Computed properties of Y2CoIr2Au (C2/m)

This crystal was built from Y2Ir3Rh (R-3m) by replacing 33.3% of the Ir by Co in an ordered pattern, then replacing Rh by Au.

We optimised the atoms and lattice with plane-wave r2SCAN in our DFT code, keeping the symmetry. For comparison we relaxed it with the hybrid HSE06 (our DFT code) and PBEsol (our DFT code).

Computing times, on virtual CPUs of a shared Intel Xeon server
Method | k-points | One run
r2SCAN (our DFT code) | 9×9×9 | 2 min on 6 CPUs
r2SCAN (VASP) | 9×9×9 | not given
PBEsol (our DFT code) | 9×9×9 | 2.6 min on 2 CPUs
r2SCAN (our DFT code, second run) | 9×9×9 | 3.5 min on 2 CPUs
HSE06 (our DFT code) | 7×7×7 | 3.1 min on 8 CPUs
HISS (our DFT code) | 7×7×7 | 4.2 min on 8 CPUs
PBEsol+DMFT (w2dynamics) | 8×8×8 | not given
One run is the wall time to compute the 6-atom cell from scratch, at fixed geometry with those k-points, plus any analysis of its bands, orbitals and charges, which differs between methods. DMFT's k-points and times are for primitive cells, which can have fewer atoms, and one run covers its bands and all the iterations of its loop.

r2SCAN tends to overstate a metal's moments. HSE06 tends to make a metal's bands too wide and its moments too large, so a GGA is often nearer to measurement. The density of states is a broadened average over interpolated bands, and can be 20% or more from the value at the Fermi level itself. Bulk Y2CoIr2Au was computed with parallel spins. At its relaxed geometry under PBEsol, the lower of two antiparallel starts ends within 15 meV per magnetic atom, so the true order is left open. That test may not hold for r2SCAN, which finds much larger moments.

data_Y2CoIr2Au
_symmetry_space_group_name_H-M 'C2/m'
_symmetry_Int_Tables_number 12
_cell_length_a 8.769
_cell_length_b 5.513
_cell_length_c 5.264
_cell_angle_alpha 90
_cell_angle_beta 122.05
_cell_angle_gamma 90
loop_
_atom_site_label
_atom_site_fract_x
_atom_site_fract_y
_atom_site_fract_z
Y1 0.3805 0 0.14
Au1 0 0 0
Co1 0 0 0.5
Ir1 0.25 0.25 0.5

Formation energy (eV/atom): r2SCAN gives −0.662, HSE06 gives −0.732, PBEsol gives −0.585
Spin moment per atom (μB): r2SCAN gives 0.32, HSE06 gives 0.35, PBEsol gives 0.25
Volume per atom (Å³): r2SCAN gives 17.98, HSE06 gives 18.08, PBEsol gives 17.36
Density of states at E_F (states/eV per atom): r2SCAN gives 0.57, HSE06 gives 0.43, PBEsol gives 0.94

It has no band gap in r2SCAN. It has none in HSE06 or HISS either. OFR2 in the program VASP has no result, as it failed a test of convergence. Dynamical mean-field theory (PBEsol+DMFT in w2dynamics; U = 7.3 eV and J = 0.88 eV on Co d) describes the paramagnet at 600 K. Such results depend on U and J. The paramagnet is a metal whose quasiparticles are damped, so its mass enhancement is rough. It has a mass enhancement of 1.9 and unscreened d moments of up to 1.0 μB.

At 0 K, the machine-learned potential MACE-MPA-0 finds no imaginary vibration in a supercell of 48 atoms.